Monoclinic Sn3S5Se from first principles

The starting structure is that of SnS2 (P-3m1), with 1/6 of the S replaced by Se in one ordered arrangement.

We optimised the atoms and lattice with plane-wave PBE+D3(BJ) in VASP, keeping the symmetry. For comparison we relaxed it with the machine-learned potential PET-MAD-S 1.6+D3(BJ).

Computing times, on virtual CPUs of a shared server
Method | k-points | One run
PBE+D3(BJ) (VASP) | 7×7×3 | not given
r2SCAN+D3(BJ) (GPAW) | 7×7×3 | 8.3 min on 8 CPUs
PET-MAD-S 1.6+D3(BJ) | n/a | under 1 s on 1 CPU
One run is the wall time to compute the 9-atom cell from scratch, at fixed geometry with those k-points, plus any analysis of its bands, orbitals and charges, which differs between methods.

The formation energy's elemental references include the S8 molecule.

Property | PBE+D3(BJ) | PET-MAD-S 1.6+D3(BJ)
Formation energy (eV/atom) | −0.499 | −0.570
Bulk modulus (GPa) | n/a | 39

A sample of this composition has been made, with a cell that fits P-3m1 (Yu et al., 2015).

At 0 K, PET-MAD-S 1.6+D3(BJ) finds no imaginary vibration in a supercell of 18 atoms.

The crystal is monoclinic (Cm). Its primitive cell in JSON:
{"lattice_angstrom": [[0.0, -3.6979, 0.0], [-6.6679, 1.849, -0.186], [2.3022, 0.0, -8.3583]], "species": ["S", "S", "S", "S", "S", "Se", "Sn", "Sn", "Sn"], "fractional": [[0.0272, 0.0543, 0.3079], [0.6933, 0.3865, 0.6394], [0.9729, 0.9459, 0.6983], [0.3583, 0.7167, 0.9737], [0.6362, 0.2724, 0.0259], [0.3149, 0.6298, 0.3521], [0.9982, 0.9964, 0.001], [0.6658, 0.3315, 0.3325], [0.3332, 0.6665, 0.6692]]}